Relaxed structures: ZrTiN2H2

In ZrTiN2H2, every Zr atom was replaced by Sn or Hf. Each began in the structure of ZrTiN2H2, and the atoms and the lattice relaxed within its symmetry.

TiSnN2H2 (P4mm), unstable to distortion according to a learned potential, relaxed in PBEsol (VASP):
{"group": "P4mm", "cell": {"a": 3.577, "c": 4.905}, "sites": [["H", "2c", 0, 0.5, 0.759], ["N", "2c", 0, 0.5, 0.2246], ["Sn", "1b", 0.5, 0.5, 0.4876], ["Ti", "1a", 0, 0, 0.0451]]}

TiSnN2H2 (P4mm), unstable to distortion according to a learned potential, relaxed in LDA (GPAW):
{"group": "P4mm", "cell": {"a": 3.551, "c": 4.838}, "sites": [["H", "2c", 0, 0.5, 0.7609], ["N", "2c", 0, 0.5, 0.2251], ["Sn", "1b", 0.5, 0.5, 0.4849], ["Ti", "1a", 0, 0, 0.0431]]}

HfTiN2H2 (P4mm), unstable to distortion according to a learned potential, relaxed in PBEsol (VASP):
{"group": "P4mm", "cell": {"a": 3.581, "c": 4.774}, "sites": [["H", "2c", 0, 0.5, 0.7554], ["Hf", "1b", 0.5, 0.5, 0.456], ["N", "2c", 0, 0.5, 0.2371], ["Ti", "1a", 0, 0, 0.059]]}

HfTiN2H2 (P4mm), unstable to distortion according to a learned potential, relaxed in LDA (GPAW):
{"group": "P4mm", "cell": {"a": 3.56, "c": 4.725}, "sites": [["H", "2c", 0, 0.5, 0.7566], ["Hf", "1b", 0.5, 0.5, 0.4569], ["N", "2c", 0, 0.5, 0.236], ["Ti", "1a", 0, 0, 0.0579]]}
